Relaxed structures: SrIrGe3

One point defect at a time was put into SrIrGe3: Ge vacancy (5-fold site); Sr vacancy; Ir vacancy. The perfect cell has 25 atoms. Its lattice was held, and the atoms relaxed.

A neutral Ge vacancy (5-fold site) in SrIrGe3 (I4mm), 25-atom cell, relaxed in r2SCAN:
{"group": "I4", "cell": {"a": 10.011, "c": 10.103}, "sites": [["Ge", "4b", 0, 0.5, 0.3539], ["Ge", "8c", 0.0982, 0.7009, 0.5116], ["Ge", "8c", 0.102, 0.2006, 0.3551], ["Ge", "8c", 0.1061, 0.2117, 0.8494], ["Ir", "2a", 0, 0, 0.2663], ["Ir", "8c", 0.0982, 0.7032, 0.7496], ["Sr", "2a", 0, 0, 0.6045], ["Sr", "8c", 0.0955, 0.7073, 0.0982]]}

A neutral Ge vacancy (5-fold site) in SrIrGe3 (I4mm), 25-atom cell, relaxed in PBEsol:
{"group": "I4", "cell": {"a": 9.937, "c": 10.069}, "sites": [["Ge", "4b", 0, 0.5, 0.3542], ["Ge", "8c", 0.0981, 0.7007, 0.5108], ["Ge", "8c", 0.1016, 0.2002, 0.3546], ["Ge", "8c", 0.1042, 0.2079, 0.8522], ["Ir", "2a", 0, 0, 0.2606], ["Ir", "8c", 0.0984, 0.703, 0.749], ["Sr", "2a", 0, 0, 0.6024], ["Sr", "8c", 0.0966, 0.7058, 0.0991]]}

A neutral Sr vacancy in SrIrGe3 (I4mm), 25-atom cell, relaxed in r2SCAN:
{"group": "I4", "cell": {"a": 10.011, "c": 10.103}, "sites": [["Ge", "2a", 0, 0, 0.4057], ["Ge", "4b", 0, 0.5, 0.2592], ["Ge", "8c", 0.0945, 0.7145, 0.9162], ["Ge", "8c", 0.0973, 0.1944, 0.2428], ["Ge", "8c", 0.099, 0.1962, 0.7587], ["Ir", "2a", 0, 0, 0.6457], ["Ir", "8c", 0.1013, 0.6959, 0.1508], ["Sr", "8c", 0.0974, 0.7006, 0.5004]]}

A neutral Sr vacancy in SrIrGe3 (I4mm), 25-atom cell, relaxed in PBEsol:
{"group": "I4", "cell": {"a": 9.937, "c": 10.069}, "sites": [["Ge", "2a", 0, 0, 0.4069], ["Ge", "4b", 0, 0.5, 0.259], ["Ge", "8c", 0.0978, 0.7104, 0.9138], ["Ge", "8c", 0.0985, 0.1974, 0.246], ["Ge", "8c", 0.0986, 0.1973, 0.7584], ["Ir", "2a", 0, 0, 0.6463], ["Ir", "8c", 0.1017, 0.6961, 0.1497], ["Sr", "8c", 0.0981, 0.7002, 0.5007]]}

A neutral Ir vacancy in SrIrGe3 (I4mm), 25-atom cell, relaxed in r2SCAN:
{"group": "I4", "cell": {"a": 10.011, "c": 10.103}, "sites": [["Ge", "2a", 0, 0, 0.5942], ["Ge", "4b", 0, 0.5, 0.4574], ["Ge", "8c", 0.0957, 0.7013, 0.1124], ["Ge", "8c", 0.0988, 0.1991, 0.4495], ["Ge", "8c", 0.1014, 0.198, 0.9573], ["Ir", "8c", 0.1018, 0.697, 0.3505], ["Sr", "2a", 0, 0, 0.2017], ["Sr", "8c", 0.0984, 0.7039, 0.7018]]}

A neutral Ir vacancy in SrIrGe3 (I4mm), 25-atom cell, relaxed in PBEsol:
{"group": "I4", "cell": {"a": 9.937, "c": 10.069}, "sites": [["Ge", "2a", 0, 0, 0.6027], ["Ge", "4b", 0, 0.5, 0.4576], ["Ge", "8c", 0.0977, 0.7023, 0.1122], ["Ge", "8c", 0.0978, 0.1934, 0.9533], ["Ge", "8c", 0.0987, 0.2, 0.4518], ["Ir", "8c", 0.103, 0.697, 0.3506], ["Sr", "2a", 0, 0, 0.205], ["Sr", "8c", 0.0997, 0.7009, 0.7004]]}
